Computed properties of TaWGe2Si2 (Amm2)

The starting structure is that of WSi2 (I4/mmm), with 1/2 of the W replaced by Ta and 1/2 of the Si replaced by Ge in one ordered arrangement.

How was it computed?
PBEsol: plane-wave DFT (VASP), gave the structure
PET-MAD-S 1.6: machine-learned potential, relaxed for itself

Computing times, on virtual CPUs of a shared server
Method | k-points | One run
PBEsol (VASP) | 9×10×10 | not given
r2SCAN (GPAW) | 9×10×10 | 5.3 min on 8 CPUs
PET-MAD-S 1.6 | n/a | under 1 s on 1 CPU
One run is the wall time to compute the 6-atom cell from scratch, at fixed geometry with those k-points, plus any analysis of its bands, orbitals and charges, which differs between methods.

The density of states is a broadened average over interpolated bands, and can be 20% or more from the value at the Fermi level itself.

Where are the atoms?
The crystal is orthorhombic (Amm2). Its primitive cell in extended XYZ format, in Å:
6
Lattice="4.645 0 0 0 2.3233 4.0643 0 -2.3233 4.0643" pbc="T T T"
Si 0 0 2.724
Si 2.322 0 1.34
Ge 0 0 5.403
Ge 2.322 0 6.783
Ta 2.322 0 4.043
W 0 0 0.027

What does the calculation predict?
Formation energy (eV/atom): PBEsol gives −0.293, PET-MAD-S 1.6 gives −0.128
Volume per atom (Å³): PBEsol gives 14.62, PET-MAD-S 1.6 gives 14.68
Bulk modulus (GPa): PET-MAD-S 1.6 gives 164
Density of states at E_F (states/eV per atom): PBEsol gives 0.26

It has no band gap in PBEsol, and the states at the Fermi level are mainly W d and Ta d.

What is known of its stability?
At 0 K, PET-MAD-S 1.6 finds no imaginary vibration in a supercell of 48 atoms.